Trigonal YGe2InTe5 from first principles

This crystal was derived from ScGe2SbTe5 (P3m1; itself made from Ge2Sb2Te5 by substitution) by replacing Sb by In, then replacing Sc by Y.

Structure relaxed by rev-vdW-DF2 in the program Quantum ESPRESSO. Also run on that structure: LAK (VASP).

Computing times, on virtual CPUs of a shared server
Method | k-points | One run
rev-vdW-DF2 (Quantum ESPRESSO) | 9×9×2 | 5.5 min on 8 CPUs
LAK (VASP) | 9×9×2 | not given
One run is the wall time to compute the 9-atom cell from scratch, at fixed geometry with those k-points, plus any analysis of its bands, orbitals and charges, which differs between methods.

Spin-orbit coupling is left out of the properties listed below, though the crystal holds Te.

The crystal is trigonal (P3m1). Its primitive cell in JSON:
{"lattice_angstrom": [[4.2754, 0.0, 0.0], [-2.1377, 3.7026, 0.0], [0.0, 0.0, 17.1288]], "species": ["Y", "Ge", "Ge", "In", "Te", "Te", "Te", "Te", "Te"], "fractional": [[0.0, 0.0, 0.6823], [0.3333, 0.6667, 0.9049], [0.6667, 0.3333, 0.1044], [0.0, 0.0, 0.3207], [0.0, 0.0, 0.9997], [0.6667, 0.3333, 0.7984], [0.3333, 0.6667, 0.1985], [0.3333, 0.6667, 0.5844], [0.6667, 0.3333, 0.4067]]}

Y has 6 Te at 2.98 to 3.17 Å; In has 6 Te at 2.87 to 3.24 Å; Ge has 6 Te at 2.95 to 3.07 Å.

Property | Method and value
Band gap (eV) | rev-vdW-DF2 gives 0.18, LAK gives 0.27
Formation energy (eV/atom) | rev-vdW-DF2 gives −0.490
Volume per atom (Å³) | rev-vdW-DF2 gives 30.13